Relaxed structures: TeO2

In TeO2, one Te atom in 8 was replaced by Si or Ru. All runs used one cell of 24 atoms, in which the atoms and the lattice relaxed.

TeO2 (P212121), relaxed in PBEsol:
{"group": "P2_12_12_1", "cell": {"a": 4.294, "b": 4.941, "c": 8.565}, "sites": [["O", "4a", 0.1807, 0.771, 0.7854], ["O", "4a", 0.2217, 0.6405, 0.4599], ["Te", "4a", 0.1374, 0.9718, 0.6016]]}

Si substituting for Te in TeO2 (P212121), 1 in 8, relaxed in PBEsol:
24
Lattice="-4.5748 5.1171 0.0248 -4.2994 -4.8757 0.2721 -4.7285 -0.0925 8.7419" pbc="T T T"
O -0.921 -0.329 0.111
O -3.311 3.216 0.221
O -3.103 -1.53 0.7
Te -4.866 -2.253 0.993
Te -4.922 3.062 1.181
O -3.985 1.349 2.002
O -5.396 -1.094 2.36
O -8.345 1.765 2.369
O -8.835 -0.793 3.066
Te -4.084 0.123 3.441
Si -8.934 0.802 3.529
O -5.903 -4.02 3.948
O -5.85 0.403 4.187
O -8.148 1.171 4.944
O -8.089 -3.184 5.065
Te -6.412 1.999 5.225
Te -6.315 -2.6 5.468
O -7.8 3.684 6.116
O -7.461 -1.378 6.712
O -6.126 1.223 6.885
O -10.534 1.311 6.898
Te -11.739 -0.134 7.88
Te -7.417 -0.134 8.1
O -10.008 -0.781 8.323
